Relaxed structures: Cr2SiO4

A uniaxial stress strained Cr2SiO4 along [001]. Positive strain is tensile. Indices refer to the conventional cell of the ordered crystal (Fddd). The atoms and the rest of the lattice relaxed, so that the only stress is the imposed one.

Cr2SiO4 (Fddd), spin-polarized, relaxed in PBE (Quantum ESPRESSO):
{"group": "Fddd", "origin": 2, "cell": {"a": 5.744, "b": 9.974, "c": 11.067}, "sites": [["Cr", "16f", 0.125, 0.0019, 0.625], ["O", "32h", 0.047, 0.2731, 0.451], ["Si", "8a", 0.125, 0.125, 0.125]]}

Cr2SiO4 (Fddd), -3% uniaxial strain along [001], spin-polarized, relaxed in PBE (Quantum ESPRESSO):
{"group": "Fddd", "origin": 2, "cell": {"a": 5.813, "b": 10.204, "c": 10.739}, "sites": [["Cr", "16f", 0.125, 0.0089, 0.625], ["O", "32h", 0.0485, 0.2744, 0.4495], ["Si", "8a", 0.125, 0.125, 0.125]]}

Cr2SiO4 (Fddd), -1.5% uniaxial strain along [001], spin-polarized, relaxed in PBE (Quantum ESPRESSO):
{"group": "Fddd", "origin": 2, "cell": {"a": 5.778, "b": 10.074, "c": 10.905}, "sites": [["Cr", "16f", 0.125, 0.005, 0.625], ["O", "32h", 0.0476, 0.2736, 0.4502], ["Si", "8a", 0.125, 0.125, 0.125]]}

Cr2SiO4 (Fddd), +1.5% uniaxial strain along [001], spin-polarized, relaxed in PBE (Quantum ESPRESSO):
{"group": "Fddd", "origin": 2, "cell": {"a": 5.709, "b": 9.889, "c": 11.237}, "sites": [["Cr", "16f", 0.125, 0.2513, 0.625], ["O", "32h", 0.0463, 0.2728, 0.4517], ["Si", "8a", 0.125, 0.125, 0.125]]}

Cr2SiO4 (Fddd), +3% uniaxial strain along [001], spin-polarized, relaxed in PBE (Quantum ESPRESSO):
{"group": "Fdd2", "cell": {"a": 5.675, "b": 11.403, "c": 9.829}, "sites": [["Cr", "8a", 0, 0, 0.6212], ["Cr", "8a", 0, 0, 0.8786], ["O", "16b", 0.079, 0.3272, 0.3978], ["O", "16b", 0.0791, 0.1728, 0.6023], ["Si", "8a", 0, 0, 0.25]]}

Cr2SiO4 (Fddd), +3% uniaxial strain along [001], other dimensions held, spin-polarized, relaxed in PBE (Quantum ESPRESSO):
{"group": "Fdd2", "cell": {"a": 5.742, "b": 11.403, "c": 9.975}, "sites": [["Cr", "8a", 0, 0, 0.623], ["Cr", "8a", 0, 0, 0.8767], ["O", "16b", 0.0777, 0.3269, 0.4], ["O", "16b", 0.0778, 0.1731, 0.6002], ["Si", "8a", 0, 0, 0.25]]}
